Relaxed structures: AlBN2

One point defect at a time was put into AlBN2: Al-on-B antisite; N vacancy (next to 1 B); B-on-Al antisite. The perfect cell has 28 atoms. Its lattice was held, and the atoms relaxed.

A neutral N vacancy (next to 1 B) in AlBN2 (R3m), 28-atom cell, spin-polarized, relaxed in r2SCAN (VASP):
{"group": "R3", "cell": {"a": 7.547, "c": 13.969}, "sites": [["Al", "3a", 0, 0, 0.2133], ["Al", "9b", 0.051, 0.8176, 0.8817], ["Al", "9b", 0.159, 0.4458, 0.2134], ["B", "3a", 0, 0, 0.7492], ["B", "9b", 0.0501, 0.811, 0.3738], ["B", "9b", 0.1391, 0.4247, 0.7086], ["N", "3a", 0, 0, 0.0791], ["N", "9b", 0.047, 0.8084, 0.7469], ["N", "9b", 0.05, 0.807, 0.2651], ["N", "9b", 0.1385, 0.4168, 0.6006], ["N", "9b", 0.1415, 0.4282, 0.0787]]}

A neutral N vacancy (next to 1 B) in AlBN2 (R3m), 28-atom cell, spin-polarized, relaxed in PBEsol (GPAW):
{"group": "R3", "cell": {"a": 7.538, "c": 14.039}, "sites": [["Al", "3a", 0, 0, 0.7872], ["Al", "9b", 0.0465, 0.22, 0.4533], ["Al", "9b", 0.151, 0.7183, 0.7854], ["B", "3a", 0, 0, 0.2533], ["B", "9b", 0.0476, 0.2414, 0.9578], ["B", "9b", 0.1442, 0.7161, 0.2923], ["N", "3a", 0, 0, 0.9217], ["N", "9b", 0.0473, 0.2389, 0.5884], ["N", "9b", 0.0555, 0.25, 0.0651], ["N", "9b", 0.1407, 0.7171, 0.4003], ["N", "9b", 0.1421, 0.7136, 0.9205]]}

A neutral B-on-Al antisite in AlBN2 (R3m), 28-atom cell, relaxed in r2SCAN (VASP):
{"group": "R3", "cell": {"a": 7.547, "c": 13.969}, "sites": [["Al", "9b", 0.0536, 0.8096, 0.0245], ["Al", "9b", 0.1405, 0.4233, 0.3583], ["B", "3a", 0, 0, 0.365], ["B", "3a", 0, 0, 0.8516], ["B", "9b", 0.0457, 0.8182, 0.5174], ["B", "9b", 0.146, 0.4273, 0.8549], ["N", "3a", 0, 0, 0.2364], ["N", "3a", 0, 0, 0.7423], ["N", "9b", 0.0424, 0.8297, 0.4051], ["N", "9b", 0.0453, 0.8077, 0.8894], ["N", "9b", 0.1445, 0.4327, 0.2236], ["N", "9b", 0.148, 0.4289, 0.7451]]}

A neutral B-on-Al antisite in AlBN2 (R3m), 28-atom cell, relaxed in PBEsol (GPAW):
{"group": "R3", "cell": {"a": 7.538, "c": 14.039}, "sites": [["Al", "9b", 0.0507, 0.2437, 0.3088], ["Al", "9b", 0.1427, 0.7201, 0.6427], ["B", "3a", 0, 0, 0.1484], ["B", "3a", 0, 0, 0.6345], ["B", "9b", 0.0512, 0.239, 0.8113], ["B", "9b", 0.1507, 0.7127, 0.1494], ["N", "3a", 0, 0, 0.257], ["N", "3a", 0, 0, 0.7632], ["N", "9b", 0.0452, 0.2346, 0.4438], ["N", "9b", 0.0525, 0.2376, 0.9204], ["N", "9b", 0.1404, 0.7109, 0.7782], ["N", "9b", 0.164, 0.7088, 0.2609]]}
